Computed properties of Ti2Rh8Zn3InGa2 (I4/mmm)

Ti2Rh8Zn3InGa2 was built from TiRh4Zn2Ga (P4/mmm) by replacing 25% of the Zn by In in an ordered pattern.

The geometry is from r2SCAN (VASP, 450 eV cutoff) under symmetry constraints. Values from PBEsol (VASP) and the machine-learned potential PET-MAD-S 1.6 follow a separate relaxation.

Computing times, on virtual CPUs of a shared Intel Xeon server
Method | k-points | One run
r2SCAN (VASP) | 6×6×6 | not given
r2SCAN (GPAW) | 6×6×6 | 9.3 min on 8 CPUs
PBEsol (VASP) | 6×6×6 | not given
PET-MAD-S 1.6 | n/a | under 1 s on 1 CPU
One run is the wall time to compute the 16-atom cell from scratch, at fixed geometry with those k-points, plus any analysis of its bands, orbitals and charges, which differs between methods.

The density of states is a broadened average over interpolated bands, and can be 20% or more from the value at the Fermi level itself.

The crystal is tetragonal (I4/mmm). Its primitive cell in extended XYZ format, in Å:
16
Lattice="-4.2784 4.2784 0 -4.2784 -4.2784 0 4.2784 0 6.1394" pbc="T T T"
Ti 0 0 0.008
Ti 0 0 6.131
In 0 0 3.07
Zn -4.278 0 3.07
Zn -2.139 -2.139 0
Zn -2.139 2.139 0
Ga -2.139 -2.139 3.07
Ga -2.139 2.139 3.07
Rh -4.278 -2.098 1.529
Rh -4.278 2.098 1.529
Rh 0 2.181 4.61
Rh 0 -2.181 4.61
Rh -6.376 0 1.529
Rh -2.181 0 1.529
Rh 2.181 0 4.61
Rh -2.181 0 4.61

Formation energy (eV/atom): r2SCAN gives −0.741, PBEsol gives −0.678, PET-MAD-S 1.6 gives −0.738
Volume per atom (Å³): r2SCAN gives 14.05, PBEsol gives 13.83, PET-MAD-S 1.6 gives 14.12
Bulk modulus (GPa): PET-MAD-S 1.6 gives 172
Density of states within 0.4 eV of E_F (states/eV per atom): r2SCAN gives 0.24, PBEsol gives 0.25

It has no band gap in r2SCAN, and the states at the Fermi level are mainly Rh d.

At 0 K, PET-MAD-S 1.6 finds no imaginary vibration in a supercell of 64 atoms. Its r2SCAN energy of mixing from TiRh4Zn2Ga and TiRh4In2Ga in the P4/mmm structure is +6 meV/atom.